Relaxed structures: ScHfP2

In ScHfP2, a fraction x of the Hf atoms was replaced by Zr. Every composition used one cell of 12 atoms with 3 of these sites, and the atoms and the lattice relaxed.

ScHfP2 (C2/m), relaxed in r2SCAN (our DFT code):
{"group": "C2/m", "cell": {"a": 6.436, "b": 3.714, "c": 6.47, "beta": 109.39}, "sites": [["Hf", "2d", 0, 0.5, 0.5], ["P", "4i", 0.2492, 0, 0.7474], ["Sc", "2a", 0, 0, 0]]}

ScHfP2 (C2/m), relaxed in PBEsol (our DFT code):
{"group": "C2/m", "cell": {"a": 6.367, "b": 3.674, "c": 6.404, "beta": 109.38}, "sites": [["Hf", "2d", 0, 0.5, 0.5], ["P", "4i", 0.2497, 0, 0.749], ["Sc", "2a", 0, 0, 0]]}

ScHfP2 (C2/m), relaxed in vdW-DF3-opt2 (Quantum ESPRESSO):
{"group": "C2/m", "cell": {"a": 6.408, "b": 3.697, "c": 6.442, "beta": 109.4}, "sites": [["Hf", "2d", 0, 0.5, 0.5], ["P", "4i", 0.2497, 0, 0.7492], ["Sc", "2a", 0, 0, 0]]}

ScHfP2 (C2/m), relaxed in HSE06 (our DFT code):
{"group": "C2/m", "cell": {"a": 6.42, "b": 3.704, "c": 6.461, "beta": 109.37}, "sites": [["Hf", "2d", 0, 0.5, 0.5], ["P", "4i", 0.2496, 0, 0.7488], ["Sc", "2a", 0, 0, 0]]}

Sc3Hf2ZrP6 (C2/m), relaxed in PBEsol (our DFT code):
{"group": "C2/m", "cell": {"a": 6.379, "b": 11.042, "c": 6.413, "beta": 109.4}, "sites": [["Hf", "4h", 0, 0.1671, 0.5], ["P", "4i", 0.2474, 0, 0.7495], ["P", "8j", 0.2486, 0.1678, 0.2496], ["Sc", "2a", 0, 0, 0], ["Sc", "4g", 0, 0.3342, 0], ["Zr", "2d", 0, 0.5, 0.5]]}

Sc3Hf2ZrP6 (C2/m), relaxed in vdW-DF3-opt2 (Quantum ESPRESSO):
{"group": "C2/m", "cell": {"a": 6.421, "b": 11.114, "c": 6.453, "beta": 109.4}, "sites": [["Hf", "4h", 0, 0.1671, 0.5], ["P", "4i", 0.2473, 0, 0.7498], ["P", "8j", 0.2484, 0.1679, 0.2494], ["Sc", "2a", 0, 0, 0], ["Sc", "4g", 0, 0.3342, 0], ["Zr", "2d", 0, 0.5, 0.5]]}

Sc3Hf2ZrP6 (C2/m), relaxed in HSE06 (our DFT code):
{"group": "C2/m", "cell": {"a": 6.429, "b": 11.128, "c": 6.469, "beta": 109.38}, "sites": [["Hf", "4h", 0, 0.1672, 0.5], ["P", "4i", 0.2477, 0, 0.7492], ["P", "8j", 0.249, 0.1676, 0.2502], ["Sc", "2a", 0, 0, 0], ["Sc", "4g", 0, 0.3339, 0], ["Zr", "2d", 0, 0.5, 0.5]]}

Sc3HfZr2P6 (C2/m), relaxed in PBEsol (our DFT code):
{"group": "C2/m", "cell": {"a": 6.391, "b": 11.062, "c": 6.423, "beta": 109.4}, "sites": [["Hf", "2d", 0, 0.5, 0.5], ["P", "4i", 0.247, 0.5, 0.2483], ["P", "8j", 0.2491, 0.3344, 0.7509], ["Sc", "2a", 0, 0, 0], ["Sc", "4g", 0, 0.3325, 0], ["Zr", "4h", 0, 0.1663, 0.5]]}

Sc3HfZr2P6 (C2/m), relaxed in HSE06 (our DFT code):
{"group": "C2/m", "cell": {"a": 6.438, "b": 11.143, "c": 6.478, "beta": 109.38}, "sites": [["Hf", "2d", 0, 0.5, 0.5], ["P", "4i", 0.2476, 0.5, 0.2491], ["P", "8j", 0.2491, 0.3342, 0.7503], ["Sc", "2a", 0, 0, 0], ["Sc", "4g", 0, 0.3328, 0], ["Zr", "4h", 0, 0.1662, 0.5]]}

ScZrP2 (C2/m), relaxed in r2SCAN (our DFT code):
{"group": "C2/m", "cell": {"a": 6.479, "b": 3.738, "c": 6.508, "beta": 109.41}, "sites": [["P", "4i", 0.2496, 0.5, 0.2488], ["Sc", "2a", 0, 0, 0], ["Zr", "2d", 0, 0.5, 0.5]]}

ScZrP2 (C2/m), relaxed in PBEsol (our DFT code):
{"group": "C2/m", "cell": {"a": 6.402, "b": 3.693, "c": 6.433, "beta": 109.39}, "sites": [["P", "4i", 0.2492, 0.5, 0.2477], ["Sc", "2a", 0, 0, 0], ["Zr", "2d", 0, 0.5, 0.5]]}

ScZrP2 (C2/m), relaxed in HSE06 (our DFT code):
{"group": "C2/m", "cell": {"a": 6.446, "b": 3.719, "c": 6.486, "beta": 109.38}, "sites": [["P", "4i", 0.2495, 0.5, 0.2486], ["Sc", "2a", 0, 0, 0], ["Zr", "2d", 0, 0.5, 0.5]]}
